Computed properties of Li2TaNbO6 (P4/mmm)

Li2TaNbO6 was modelled from K2TaNbO6 (P4/mmm; itself made from KNbO3 by substitution) by replacing K by Li.

How was it computed?
The geometry is from PBEsol (VASP, 520 eV cutoff) under symmetry constraints. Single-point runs followed with the hybrid HSE06 (our DFT code). Values from the machine-learned potential MACE-MPA-0+D3(BJ) follow a separate relaxation.

Computing times, on virtual CPUs of a shared Intel Xeon (Granite Rapids) server
Method | k-points | One run
PBEsol (VASP) | 7×7×4 | not given
r2SCAN (our DFT code) | 7×7×4 | 21 s on 1 CPU
HSE06 (our DFT code) | 4×4×2 | 73 s on 1 CPU
MACE-MPA-0+D3(BJ) | n/a | under 1 s on 1 CPU
One run is the wall time to compute the 10-atom cell from scratch, at fixed geometry with those k-points, plus any analysis of its bands, orbitals and charges, which differs between methods.

A machine-learned potential finds that this structure, once disturbed, distorts and gains at least 131 meV per atom.

What does the calculation predict?
Method | Band gap (eV) | Formation energy (eV/atom) | Volume per atom (Å³) | Long-wavelength refractive index
PBEsol | 1.57 | −2.577 | 12.12 | 2.39
HSE06 | 2.94 | n/a | n/a | n/a
MACE-MPA-0+D3(BJ) | n/a | −2.610 | 12.43 | n/a

In PBEsol the gap is indirect; the valence edge is mainly O p; the conduction edge is mainly Nb d.

What has been measured?
A sample of this composition has been made, with a cell that fits R3c (Buryy et al., 2021).

What is known of its stability?
At 0 K, PBEsol finds it unstable, with imaginary vibration at the zone centre (down to 234i cm⁻¹).

Where are the atoms?
{"space_group": "P4/mmm (No. 123)", "abc_angstrom": [3.928, 3.928, 7.855], "angles": [90, 90, 90], "sites": [["O", "2f", 0, 0.5, 0], ["O", "2h", 0.5, 0.5, 0.251], ["O", "2e", 0, 0.5, 0.5], ["Li", "2g", 0, 0, 0.2585], ["Nb", "1d", 0.5, 0.5, 0.5], ["Ta", "1c", 0.5, 0.5, 0]]}